Relaxed structures: SnGe5N8

One point defect at a time was put into SnGe5N8: N vacancy (next to 3 Ge); Ge vacancy (site 2 of 2); Sn-on-Ge antisite (site 2 of 2). The perfect cell has 28 atoms. Its lattice was held, and the atoms relaxed.

SnGe5N8 (I-4), relaxed in r2SCAN (VASP):
{"group": "I-4", "cell": {"a": 6.907, "c": 6.98}, "sites": [["Ge", "2b", 0, 0, 0.5], ["Ge", "8g", 0.1152, 0.7524, 0.872], ["N", "8g", 0.0306, 0.2609, 0.0905], ["N", "8g", 0.0313, 0.226, 0.6477], ["Sn", "2c", 0, 0.5, 0.25]]}

A neutral N vacancy (next to 3 Ge) in SnGe5N8 (I-4), 28-atom cell, spin-polarized, relaxed in r2SCAN (VASP):
27
Lattice="-6.9071 0 0 0 -6.9071 0 0 0 6.9801" pbc="T T T"
N -6.584 -5.035 0.541
N -0.194 -1.795 0.631
Ge -5.176 -6.153 0.878
Ge -1.706 -0.789 0.891
N -3.647 -5.072 1.048
N -3.192 -1.917 1.069
Sn -0.006 -3.457 1.747
N -1.545 -6.656 2.445
N -5.335 -0.216 2.458
Ge -2.686 -5.163 2.629
Ge -4.256 -1.753 2.591
N -1.652 -3.681 2.869
N -5.254 -3.252 2.853
Ge -6.896 -6.869 3.467
N -3.704 -5.213 4.162
N -3.319 -1.704 4.182
Ge -1.765 -2.659 4.378
N -6.669 -5.337 4.523
Ge -5.196 -4.13 4.479
N -0.302 -1.492 4.478
Sn -3.474 -6.896 5.235
N -1.809 -3.647 5.967
Ge -6.18 -1.782 6.003
Ge -0.78 -5.205 6.066
N -5.118 -0.306 6.34
N -1.812 -6.683 6.351
Ge -3.419 -3.499 6.971

A neutral N vacancy (next to 3 Ge) in SnGe5N8 (I-4), 28-atom cell, spin-polarized, relaxed in PBEsol (VASP):
27
Lattice="-6.9024 0 0 0 -6.9024 0 0 0 6.9706" pbc="T T T"
N -6.582 -5.031 0.55
N -0.19 -1.775 0.664
Ge -5.173 -6.152 0.876
Ge -1.721 -0.794 0.892
N -3.645 -5.066 1.026
N -3.219 -1.924 1.036
Sn -6.901 -3.454 1.76
N -1.558 -6.657 2.449
N -5.317 -0.209 2.464
Ge -2.686 -5.157 2.614
Ge -4.254 -1.757 2.585
N -1.666 -3.664 2.847
N -5.238 -3.264 2.87
Ge -6.888 -6.857 3.462
N -3.678 -5.211 4.159
N -3.324 -1.721 4.184
Ge -1.756 -2.658 4.367
N -6.662 -5.317 4.512
Ge -5.162 -4.133 4.507
N -0.292 -1.493 4.464
Sn -3.471 -6.9 5.226
N -1.789 -3.627 5.966
Ge -6.194 -1.782 6.011
Ge -0.776 -5.197 6.058
N -1.804 -6.687 6.336
N -5.133 -0.293 6.318
Ge -3.433 -3.51 6.919

A neutral Ge vacancy (site 2 of 2) in SnGe5N8 (I-4), 28-atom cell, spin-polarized, relaxed in r2SCAN (VASP):
{"group": "P-4", "cell": {"a": 6.907, "c": 6.98}, "sites": [["Ge", "1c", 0.5, 0.5, 0], ["Ge", "4h", 0.1152, 0.755, 0.873], ["Ge", "4h", 0.2496, 0.3953, 0.6332], ["N", "4h", 0.0164, 0.251, 0.1035], ["N", "4h", 0.0248, 0.2512, 0.6482], ["N", "4h", 0.2357, 0.5439, 0.4163], ["N", "4h", 0.2821, 0.5423, 0.8542], ["Sn", "2g", 0, 0.5, 0.2541]]}

A neutral Ge vacancy (site 2 of 2) in SnGe5N8 (I-4), 28-atom cell, spin-polarized, relaxed in PBEsol (VASP):
{"group": "P-4", "cell": {"a": 6.902, "c": 6.971}, "sites": [["Ge", "1c", 0.5, 0.5, 0], ["Ge", "4h", 0.1125, 0.7552, 0.8698], ["Ge", "4h", 0.2453, 0.3957, 0.6339], ["N", "4h", 0.0162, 0.2501, 0.1034], ["N", "4h", 0.0206, 0.2545, 0.6426], ["N", "4h", 0.2382, 0.5434, 0.4139], ["N", "4h", 0.282, 0.543, 0.8544], ["Sn", "2g", 0, 0.5, 0.2534]]}

A neutral Sn-on-Ge antisite (site 2 of 2) in SnGe5N8 (I-4), 28-atom cell, relaxed in r2SCAN (VASP):
{"group": "P-4", "cell": {"a": 6.907, "c": 6.98}, "sites": [["Ge", "1c", 0.5, 0.5, 0], ["Ge", "4h", 0.1148, 0.7483, 0.8793], ["Ge", "4h", 0.2535, 0.3957, 0.6318], ["N", "4h", 0.0283, 0.2562, 0.1005], ["N", "4h", 0.0288, 0.2502, 0.6553], ["N", "4h", 0.2451, 0.5323, 0.4068], ["N", "4h", 0.2748, 0.5324, 0.859], ["Sn", "1b", 0, 0, 0.5], ["Sn", "2g", 0, 0.5, 0.2563]]}

A neutral Sn-on-Ge antisite (site 2 of 2) in SnGe5N8 (I-4), 28-atom cell, relaxed in PBEsol (VASP):
{"group": "P-4", "cell": {"a": 6.902, "c": 6.971}, "sites": [["Ge", "1c", 0.5, 0.5, 0], ["Ge", "4h", 0.1146, 0.7486, 0.8791], ["Ge", "4h", 0.2534, 0.3963, 0.6319], ["N", "4h", 0.0261, 0.254, 0.1027], ["N", "4h", 0.0268, 0.2525, 0.6531], ["N", "4h", 0.2475, 0.5301, 0.4044], ["N", "4h", 0.2728, 0.5309, 0.861], ["Sn", "1b", 0, 0, 0.5], ["Sn", "2g", 0, 0.5, 0.2565]]}
